Relaxed structures: TiVO4

Films of TiVO4 with (010) faces were cut to different thicknesses. Each has the bulk's composition, and bare surfaces. Indices refer to the conventional cell of the ordered crystal (Imm2). On the tetragonal axes of the simpler crystal in which Ti and V aren't told apart, (010) is of the type {100}. The in-plane lattice was held at the bulk's, and all atoms relaxed.

TiVO4 (Imm2), spin-polarized, relaxed in PBEsol:
{"group": "Imm2", "cell": {"a": 3.726, "b": 3.754, "c": 9.369}, "sites": [["O", "2a", 0, 0, 0.0253], ["O", "2a", 0, 0, 0.4361], ["O", "2b", 0, 0.5, 0.1945], ["O", "2b", 0, 0.5, 0.7665], ["Ti", "2b", 0, 0.5, 0.9819], ["V", "2a", 0, 0, 0.2296]]}

TiVO4 (Imm2), spin-polarized, relaxed in r2SCAN:
{"group": "Imm2", "cell": {"a": 3.643, "b": 3.829, "c": 9.615}, "sites": [["O", "2a", 0, 0, 0.2109], ["O", "2a", 0, 0, 0.79], ["O", "2b", 0, 0.5, 0.0519], ["O", "2b", 0, 0.5, 0.4595], ["Ti", "2a", 0, 0, 0.0121], ["V", "2b", 0, 0.5, 0.2489]]}

The (010) surface of TiVO4 (Imm2), 3.8 Å film, spin-polarized, relaxed in PBEsol:
12
Lattice="9.3701 0 0 0 3.7266 0 0 0 14.8762" pbc="T T F"
O 2.943 1.82 6.328
O 8.813 3.683 6.398
O 5.175 3.683 6.458
O 6.784 1.82 6.659
Ti 4.798 1.82 6.842
V 7.06 3.683 6.946
V 2.375 1.82 7.93
Ti 0.113 3.683 8.034
O 2.099 3.683 8.217
O 0.49 1.82 8.418
O 4.128 1.82 8.478
O 7.628 3.683 8.549

The (010) surface of TiVO4 (Imm2), 3.8 Å film, spin-polarized, relaxed in r2SCAN (doubtful):
12
Lattice="9.6145 0 0 0 3.643 0 0 0 14.8762" pbc="T T F"
O 3.014 1.779 6.374
O 9.092 3.601 6.407
O 6.89 1.779 6.536
O 5.317 3.601 6.45
Ti 4.899 1.779 6.829
V 7.288 3.601 6.895
V 2.48 1.779 7.981
Ti 0.092 3.601 8.047
O 2.083 3.601 8.34
O 0.51 1.779 8.426
O 4.285 1.779 8.469
O 7.821 3.601 8.502

The (010) surface of TiVO4 (Imm2), 5.6 Å film, spin-polarized, relaxed in PBEsol:
18
Lattice="9.3701 0 0 0 3.7266 0 0 0 16.7525" pbc="T T F"
O 5.077 3.683 6.107
O 6.77 1.82 6.249
Ti 4.741 1.82 6.543
O 2.947 1.82 6.578
V 7.053 3.683 6.663
O 8.799 3.683 6.738
O 0.668 1.82 8.376
V 2.571 1.82 8.376
O 4.688 1.82 8.376
Ti 0.297 3.683 8.376
O 2.198 3.683 8.376
O 6.78 3.683 8.376
O 8.799 3.683 10.014
V 7.053 3.683 10.089
O 2.947 1.82 10.174
Ti 4.741 1.82 10.209
O 6.77 1.82 10.504
O 5.077 3.683 10.646

The (010) surface of TiVO4 (Imm2), 5.6 Å film, spin-polarized, relaxed in r2SCAN:
18
Lattice="9.6145 0 0 0 3.643 0 0 0 16.7525" pbc="T T F"
O 5.218 3.601 6.085
O 6.929 1.779 6.217
Ti 4.831 1.779 6.54
O 3.051 1.779 6.565
V 7.252 3.601 6.665
O 9.004 3.601 6.775
O 0.736 1.779 8.376
V 2.644 1.779 8.376
O 4.802 1.779 8.376
Ti 0.31 3.601 8.376
O 2.271 3.601 8.376
O 6.939 3.601 8.376
O 9.004 3.601 9.978
V 7.252 3.601 10.087
O 3.051 1.779 10.187
Ti 4.831 1.779 10.212
O 6.929 1.779 10.535
O 5.218 3.601 10.667

The (010) surface of TiVO4 (Imm2), 7.5 Å film, spin-polarized, relaxed in PBEsol:
24
Lattice="9.3701 0 0 0 3.7266 0 0 0 18.6287" pbc="T T F"
O 5.192 3.683 6.252
O 2.958 1.82 6.452
O 6.768 1.82 6.501
O 8.769 3.683 6.454
Ti 4.796 1.82 6.689
V 7.078 3.683 6.812
V 2.42 1.82 8.123
O 0.487 1.82 8.211
Ti 0.094 3.683 8.208
O 2.016 3.683 8.237
O 4.452 1.82 8.438
O 7.377 3.683 8.512
O 2.692 1.82 10.116
O 9.137 3.683 10.19
Ti 4.779 1.82 10.421
O 6.701 1.82 10.391
O 5.172 3.683 10.418
V 7.105 3.683 10.505
V 2.393 1.82 11.816
Ti 0.111 3.683 11.939
O 2.083 3.683 12.128
O 4.084 1.82 12.175
O 7.643 3.683 12.176
O 0.507 1.82 12.377

The (010) surface of TiVO4 (Imm2), 7.5 Å film, spin-polarized, relaxed in r2SCAN:
24
Lattice="9.6145 0 0 0 3.643 0 0 0 18.6287" pbc="T T F"
O 5.299 3.601 6.281
O 6.891 1.779 6.387
O 3.047 1.779 6.462
O 9.039 3.601 6.454
Ti 4.91 1.779 6.716
V 7.27 3.601 6.779
V 2.492 1.779 8.102
Ti 0.075 3.601 8.148
O 0.559 1.779 8.188
O 2.058 3.601 8.295
O 4.544 1.779 8.452
O 7.587 3.601 8.456
O 2.78 1.779 10.173
O 9.351 3.601 10.177
O 6.865 1.779 10.334
O 5.366 3.601 10.44
Ti 4.882 1.779 10.481
V 7.299 3.601 10.526
V 2.463 1.779 11.849
Ti 0.103 3.601 11.913
O 4.232 1.779 12.175
O 2.083 3.601 12.241
O 7.855 3.601 12.167
O 0.492 1.779 12.348

The (010) surface of TiVO4 (Imm2), 9.4 Å film, spin-polarized, relaxed in PBEsol:
30
Lattice="9.3701 0 0 0 3.7266 0 0 0 20.505" pbc="T T F"
O 5.155 3.683 6.125
O 6.774 1.82 6.385
O 2.882 1.82 6.532
O 8.848 3.683 6.489
Ti 4.75 1.82 6.57
V 7.145 3.683 6.661
V 2.443 1.82 8.245
O 0.494 1.82 8.292
O 4.526 1.82 8.323
Ti 0.096 3.683 8.354
O 2.015 3.683 8.395
O 7.287 3.683 8.383
O 2.864 1.82 10.252
Ti 4.717 1.82 10.252
O 6.787 1.82 10.252
O 5.106 3.683 10.252
V 7.069 3.683 10.252
O 9.005 3.683 10.252
O 2.015 3.683 12.11
O 7.287 3.683 12.122
O 0.494 1.82 12.213
O 4.526 1.82 12.182
Ti 0.096 3.683 12.151
V 2.443 1.82 12.26
V 7.145 3.683 13.844
Ti 4.75 1.82 13.935
O 2.882 1.82 13.973
O 8.848 3.683 14.016
O 6.774 1.82 14.12
O 5.155 3.683 14.38

The (010) surface of TiVO4 (Imm2), 9.4 Å film, spin-polarized, relaxed in r2SCAN:
30
Lattice="9.6145 0 0 0 3.643 0 0 0 20.505" pbc="T T F"
O 5.245 3.601 6.065
O 6.866 1.779 6.398
O 9.034 3.601 6.353
O 2.952 1.779 6.522
Ti 4.871 1.779 6.551
V 7.386 3.601 6.603
O 0.51 1.779 8.162
V 2.5 1.779 8.19
O 4.614 1.779 8.307
Ti 0.052 3.601 8.346
O 2.029 3.601 8.438
O 7.653 3.601 8.374
O 2.97 1.779 10.252
Ti 4.781 1.779 10.252
O 6.978 1.779 10.252
O 5.308 3.601 10.252
V 7.304 3.601 10.252
O 9.28 3.601 10.252
O 2.029 3.601 12.067
O 7.653 3.601 12.131
O 4.614 1.779 12.198
Ti 0.052 3.601 12.159
O 0.51 1.779 12.343
V 2.5 1.779 12.315
V 7.386 3.601 13.902
O 2.952 1.779 13.983
Ti 4.871 1.779 13.954
O 6.866 1.779 14.107
O 9.034 3.601 14.152
O 5.245 3.601 14.44
